Relaxed structures: Mn6IrCo

In Mn6IrCo, one Co atom in 6 was replaced by Zn or Pd. All runs used one cell of 48 atoms, in which the atoms and the lattice relaxed.

Mn6IrCo (P-6m2), relaxed in r2SCAN:
{"group": "P-6m2", "cell": {"a": 5.04, "c": 3.956}, "sites": [["Co", "1a", 0, 0, 0], ["Ir", "1f", "2/3", "1/3", 0.5], ["Mn", "3j", 0.0221, 0.5111, 0], ["Mn", "3k", 0.171, 0.3421, 0.5]]}

Mn6IrCo (P-6m2), relaxed in PBEsol:
{"group": "P-6m2", "cell": {"a": 5.021, "c": 3.949}, "sites": [["Co", "1a", 0, 0, 0], ["Ir", "1f", "2/3", "1/3", 0.5], ["Mn", "3j", 0.0206, 0.5103, 0], ["Mn", "3k", 0.1703, 0.3406, 0.5]]}

Mn6IrCo (P-6m2), relaxed in r2SCAN+rVV10:
{"group": "P-6m2", "cell": {"a": 5.026, "c": 3.948}, "sites": [["Co", "1a", 0, 0, 0], ["Ir", "1f", "2/3", "1/3", 0.5], ["Mn", "3j", 0.0216, 0.5108, 0], ["Mn", "3k", 0.1707, 0.3414, 0.5]]}

Mn6IrCo (P-6m2), relaxed in HSE06:
{"group": "P-6m2", "cell": {"a": 5.023, "c": 3.899}, "sites": [["Co", "1a", 0, 0, 0], ["Ir", "1f", "2/3", "1/3", 0.5], ["Mn", "3j", 0.0288, 0.5144, 0], ["Mn", "3k", 0.1747, 0.3494, 0.5]]}

Mn6IrCo (P-6m2), relaxed in HISS:
{"group": "P-6m2", "cell": {"a": 5.0, "c": 3.87}, "sites": [["Co", "1a", 0, 0, 0], ["Ir", "1f", "2/3", "1/3", 0.5], ["Mn", "3j", 0.0323, 0.5161, 0], ["Mn", "3k", 0.1759, 0.3517, 0.5]]}

Zn substituting for Co in Mn6IrCo (P-6m2), 1 in 6, relaxed in r2SCAN:
{"group": "R32", "cell": {"a": 8.744, "c": 23.798}, "sites": [["Co", "3b", 0, 0, 0.5], ["Co", "6c", 0, 0, 0.167], ["Co", "6c", 0, 0, 0.3333], ["Ir", "18f", 0, 0.3337, 0.4161], ["Mn", "9d", 0, 0.5111, 0], ["Mn", "9e", 0, 0.5117, 0.5], ["Mn", "18f", 0, 0.8297, 0.5834], ["Mn", "18f", 0.0004, 0.5113, 0.1665], ["Mn", "18f", 0.0004, 0.8256, 0.0856], ["Mn", "18f", 0.0004, 0.8294, 0.2497], ["Mn", "18f", 0.0051, 0.515, 0.3331], ["Zn", "3a", 0, 0, 0]]}

Zn substituting for Co in Mn6IrCo (P-6m2), 1 in 6, relaxed in PBEsol:
{"group": "R32", "cell": {"a": 8.711, "c": 23.75}, "sites": [["Co", "3b", 0, 0, 0.5], ["Co", "6c", 0, 0, 0.167], ["Co", "6c", 0, 0, 0.3333], ["Ir", "18f", 0, 0.3336, 0.4162], ["Mn", "9d", 0, 0.5104, 0], ["Mn", "9e", 0, 0.5109, 0.5], ["Mn", "18f", 0, 0.8303, 0.4167], ["Mn", "18f", 0.0003, 0.8266, 0.0856], ["Mn", "18f", 0.0004, 0.8301, 0.2498], ["Mn", "18f", 0.0004, 0.5105, 0.1664], ["Mn", "18f", 0.0048, 0.5139, 0.3332], ["Zn", "3a", 0, 0, 0]]}

Zn substituting for Co in Mn6IrCo (P-6m2), 1 in 6, relaxed in r2SCAN+rVV10:
{"group": "R32", "cell": {"a": 8.72, "c": 23.744}, "sites": [["Co", "3b", 0, 0, 0.5], ["Co", "6c", 0, 0, 0.167], ["Co", "6c", 0, 0, 0.3333], ["Ir", "18f", 0, 0.3337, 0.4161], ["Mn", "9d", 0, 0.5109, 0], ["Mn", "9e", 0, 0.5114, 0.5], ["Mn", "18f", 0, 0.8301, 0.5834], ["Mn", "18f", 0.0004, 0.8261, 0.0856], ["Mn", "18f", 0.0004, 0.511, 0.1665], ["Mn", "18f", 0.0004, 0.8298, 0.2498], ["Mn", "18f", 0.005, 0.5146, 0.3331], ["Zn", "3a", 0, 0, 0]]}

Zn substituting for Co in Mn6IrCo (P-6m2), 1 in 6, relaxed in HSE06:
{"group": "R32", "cell": {"a": 8.708, "c": 23.555}, "sites": [["Co", "3b", 0, 0, 0.5], ["Co", "6c", 0, 0, 0.1681], ["Co", "6c", 0, 0, 0.3321], ["Ir", "18f", 0.0007, 0.335, 0.4157], ["Mn", "9d", 0, 0.5138, 0], ["Mn", "9e", 0, 0.5145, 0.5], ["Mn", "18f", 0.0001, 0.5145, 0.8331], ["Mn", "18f", 0.0006, 0.8234, 0.2494], ["Mn", "18f", 0.001, 0.8272, 0.5843], ["Mn", "18f", 0.0019, 0.8217, 0.0867], ["Mn", "18f", 0.0094, 0.5197, 0.3326], ["Zn", "3a", 0, 0, 0]]}

Zn substituting for Co in Mn6IrCo (P-6m2), 1 in 6, relaxed in HISS:
{"group": "R32", "cell": {"a": 8.673, "c": 23.503}, "sites": [["Co", "3b", 0, 0, 0.5], ["Co", "6c", 0, 0, 0.167], ["Co", "6c", 0, 0, 0.3321], ["Ir", "18f", 0.0016, 0.331, 0.9176], ["Mn", "9d", 0, 0.5126, 0], ["Mn", "9e", 0, 0.5219, 0.5], ["Mn", "18f", 0.0004, 0.8162, 0.0857], ["Mn", "18f", 0.0005, 0.8241, 0.2487], ["Mn", "18f", 0.0012, 0.8261, 0.4166], ["Mn", "18f", 0.0036, 0.5164, 0.1653], ["Mn", "18f", 0.0116, 0.5262, 0.3315], ["Zn", "3a", 0, 0, 0]]}

Pd substituting for Co in Mn6IrCo (P-6m2), 1 in 6, relaxed in r2SCAN:
{"group": "R32", "cell": {"a": 8.759, "c": 23.797}, "sites": [["Co", "3b", 0, 0, 0.5], ["Co", "6c", 0, 0, 0.1665], ["Co", "6c", 0, 0, 0.3331], ["Ir", "18f", 0.0005, 0.3344, 0.5837], ["Mn", "9d", 0, 0.5095, 0], ["Mn", "9e", 0, 0.512, 0.5], ["Mn", "18f", 0.0005, 0.83, 0.4164], ["Mn", "18f", 0.0006, 0.8222, 0.0854], ["Mn", "18f", 0.001, 0.5116, 0.1666], ["Mn", "18f", 0.001, 0.8295, 0.2497], ["Mn", "18f", 0.0071, 0.5171, 0.3331], ["Pd", "3a", 0, 0, 0]]}

Pd substituting for Co in Mn6IrCo (P-6m2), 1 in 6, relaxed in PBEsol:
{"group": "R32", "cell": {"a": 8.726, "c": 23.748}, "sites": [["Co", "3b", 0, 0, 0.5], ["Co", "6c", 0, 0, 0.1665], ["Co", "6c", 0, 0, 0.3332], ["Ir", "18f", 0.0004, 0.3341, 0.5836], ["Mn", "9d", 0, 0.5088, 0], ["Mn", "9e", 0, 0.5111, 0.5], ["Mn", "18f", 0.0005, 0.8234, 0.0852], ["Mn", "18f", 0.0005, 0.8305, 0.4166], ["Mn", "18f", 0.0009, 0.5107, 0.1666], ["Mn", "18f", 0.0009, 0.8302, 0.2497], ["Mn", "18f", 0.0065, 0.5158, 0.3332], ["Pd", "3a", 0, 0, 0]]}

Pd substituting for Co in Mn6IrCo (P-6m2), 1 in 6, relaxed in r2SCAN+rVV10:
{"group": "R32", "cell": {"a": 8.734, "c": 23.743}, "sites": [["Co", "3b", 0, 0, 0.5], ["Co", "6c", 0, 0, 0.1665], ["Co", "6c", 0, 0, 0.3331], ["Ir", "18f", 0.0005, 0.3343, 0.5837], ["Mn", "9d", 0, 0.5093, 0], ["Mn", "9e", 0, 0.5117, 0.5], ["Mn", "18f", 0.0005, 0.8303, 0.4165], ["Mn", "18f", 0.0006, 0.8226, 0.0854], ["Mn", "18f", 0.001, 0.5113, 0.1666], ["Mn", "18f", 0.001, 0.8299, 0.2497], ["Mn", "18f", 0.007, 0.5167, 0.3331], ["Pd", "3a", 0, 0, 0]]}

Pd substituting for Co in Mn6IrCo (P-6m2), 1 in 6, relaxed in HSE06:
{"group": "R32", "cell": {"a": 8.727, "c": 23.512}, "sites": [["Co", "3b", 0, 0, 0.5], ["Co", "6c", 0, 0, 0.1669], ["Co", "6c", 0, 0, 0.3321], ["Ir", "18f", 0.0007, 0.3357, 0.5841], ["Mn", "9d", 0, 0.5122, 0], ["Mn", "9e", 0, 0.5154, 0.5], ["Mn", "18f", 0.0002, 0.8277, 0.4158], ["Mn", "18f", 0.0007, 0.5144, 0.1668], ["Mn", "18f", 0.0014, 0.8247, 0.2493], ["Mn", "18f", 0.0017, 0.8179, 0.0861], ["Mn", "18f", 0.0105, 0.5219, 0.3325], ["Pd", "3a", 0, 0, 0]]}
